Relaxed structures: BaZnAl2

Films of BaZnAl2 with (11-20) faces were cut to different thicknesses. Each has the bulk's composition, and bare surfaces. Indices refer to the conventional cell of the ordered crystal (R-3m). The in-plane lattice was held at the bulk's, and all atoms relaxed.

BaZnAl2 (R-3m), relaxed in PBEsol:
{"group": "R-3m", "cell": {"a": 4.32, "c": 18.726}, "sites": [["Al", "6c", 0, 0, 0.205], ["Ba", "3a", 0, 0, 0], ["Zn", "3b", 0, 0, 0.5]]}

BaZnAl2 (R-3m), relaxed in r2SCAN+D3(BJ)-ATM:
{"group": "R-3m", "cell": {"a": 4.331, "c": 19.045}, "sites": [["Al", "6c", 0, 0, 0.2037], ["Ba", "3a", 0, 0, 0], ["Zn", "3b", 0, 0, 0.5]]}

The (11-20) surface of BaZnAl2 (R-3m), 4.3 Å film, relaxed in r2SCAN:
8
Lattice="6.8625 0.0449 0 -2.8049 6.9953 0 0 0 15.1622" pbc="T T F"
Ba -1.402 3.498 6.335
Zn 3.431 0.022 6.511
Al 2.003 2.139 6.467
Al 2.054 4.902 6.467
Al 3.457 1.404 8.696
Zn 2.029 3.52 8.651
Al 0.601 5.636 8.696
Ba 0 0 8.827

The (11-20) surface of BaZnAl2 (R-3m), 4.3 Å film, relaxed in PBEsol:
8
Lattice="6.721 0.0076 0 -2.7847 6.9451 0 0 0 15.1622" pbc="T T F"
Ba -1.392 3.473 6.408
Zn 3.36 0.004 6.505
Al 1.936 2.103 6.452
Al 2 4.85 6.452
Al 3.392 1.377 8.711
Zn 1.968 3.476 8.657
Al 0.544 5.576 8.711
Ba 0 0 8.755

The (11-20) surface of BaZnAl2 (R-3m), 4.3 Å film, relaxed in r2SCAN+D3(BJ)-ATM:
8
Lattice="6.8233 0.0418 0 -2.7918 6.9628 0 0 0 15.1622" pbc="T T F"
Ba -1.396 3.481 6.318
Zn 3.412 0.021 6.509
Al 1.99 2.127 6.464
Al 2.042 4.878 6.464
Al 3.437 1.396 8.698
Zn 2.016 3.502 8.653
Al 0.594 5.608 8.698
Ba 0 0 8.844

The (11-20) surface of BaZnAl2 (R-3m), 6.5 Å film, relaxed in r2SCAN:
12
Lattice="6.8625 0.0449 0 -2.8049 6.9953 0 0 0 17.3244" pbc="T T F"
Ba -1.402 3.498 6.222
Al 2.044 2.189 6.451
Al 2.014 4.851 6.451
Zn 3.431 0.022 6.582
Ba 0 0 8.662
Al 3.665 1.54 8.662
Zn 2.029 3.52 8.662
Al 0.392 5.5 8.662
Zn 3.431 0.022 10.743
Al 2.044 2.189 10.873
Al 2.014 4.851 10.873
Ba -1.402 3.498 11.102

The (11-20) surface of BaZnAl2 (R-3m), 6.5 Å film, relaxed in PBEsol:
12
Lattice="6.721 0.0076 0 -2.7847 6.9451 0 0 0 17.3244" pbc="T T F"
Ba -1.392 3.473 6.271
Al 1.965 2.143 6.455
Al 1.971 4.809 6.455
Zn 3.36 0.004 6.573
Ba 0 0 8.662
Al 3.598 1.505 8.662
Zn 1.968 3.476 8.662
Al 0.338 5.448 8.662
Zn 3.36 0.004 10.751
Al 1.965 2.143 10.869
Al 1.971 4.809 10.869
Ba -1.392 3.473 11.053

The (11-20) surface of BaZnAl2 (R-3m), 6.5 Å film, relaxed in r2SCAN+D3(BJ)-ATM:
12
Lattice="6.8233 0.0418 0 -2.7918 6.9628 0 0 0 17.3244" pbc="T T F"
Ba -1.396 3.481 6.221
Al 2.027 2.175 6.452
Al 2.005 4.83 6.452
Zn 3.412 0.021 6.581
Ba 0 0 8.662
Al 3.645 1.53 8.662
Zn 2.016 3.502 8.662
Al 0.387 5.475 8.662
Zn 3.412 0.021 10.744
Al 2.027 2.175 10.872
Al 2.005 4.83 10.872
Ba -1.396 3.481 11.104

The (11-20) surface of BaZnAl2 (R-3m), 8.6 Å film, relaxed in r2SCAN:
16
Lattice="6.8625 0.0449 0 -2.8049 6.9953 0 0 0 19.4865" pbc="T T F"
Ba -1.402 3.498 6.229
Al 2.113 2.196 6.376
Al 1.945 4.844 6.376
Zn 3.431 0.022 6.476
Ba 0 0 8.491
Zn 2.029 3.52 8.646
Al 3.578 1.448 8.662
Al 0.48 5.592 8.662
Zn 3.431 0.022 10.84
Al 1.882 2.095 10.825
Al 2.176 4.946 10.825
Ba -1.402 3.498 10.996
Zn 2.029 3.52 13.011
Al 3.347 1.347 13.11
Al 0.711 5.694 13.11
Ba 0 0 13.258

The (11-20) surface of BaZnAl2 (R-3m), 8.6 Å film, relaxed in PBEsol:
16
Lattice="6.721 0.0076 0 -2.7847 6.9451 0 0 0 19.4865" pbc="T T F"
Ba -1.392 3.473 6.327
Al 2.035 2.153 6.388
Al 1.901 4.8 6.388
Zn 3.36 0.004 6.507
Ba 0 0 8.472
Zn 1.968 3.476 8.647
Al 3.528 1.43 8.684
Al 0.408 5.523 8.684
Zn 3.36 0.004 10.84
Al 1.801 2.05 10.803
Al 2.136 4.903 10.803
Ba -1.392 3.473 11.015
Zn 1.968 3.476 12.98
Al 3.293 1.328 13.098
Al 0.643 5.625 13.098
Ba 0 0 13.159

The (11-20) surface of BaZnAl2 (R-3m), 8.6 Å film, relaxed in r2SCAN+D3(BJ)-ATM:
16
Lattice="6.8233 0.0418 0 -2.7918 6.9628 0 0 0 19.4865" pbc="T T F"
Ba -1.396 3.481 6.237
Al 2.094 2.181 6.381
Al 1.937 4.823 6.381
Zn 3.412 0.021 6.483
Ba 0 0 8.493
Zn 2.016 3.502 8.648
Al 3.561 1.442 8.666
Al 0.471 5.563 8.666
Zn 3.412 0.021 10.839
Al 1.867 2.081 10.82
Al 2.165 4.923 10.82
Ba -1.396 3.481 10.994
Zn 2.016 3.502 13.003
Al 3.333 1.342 13.105
Al 0.698 5.663 13.105
Ba 0 0 13.25
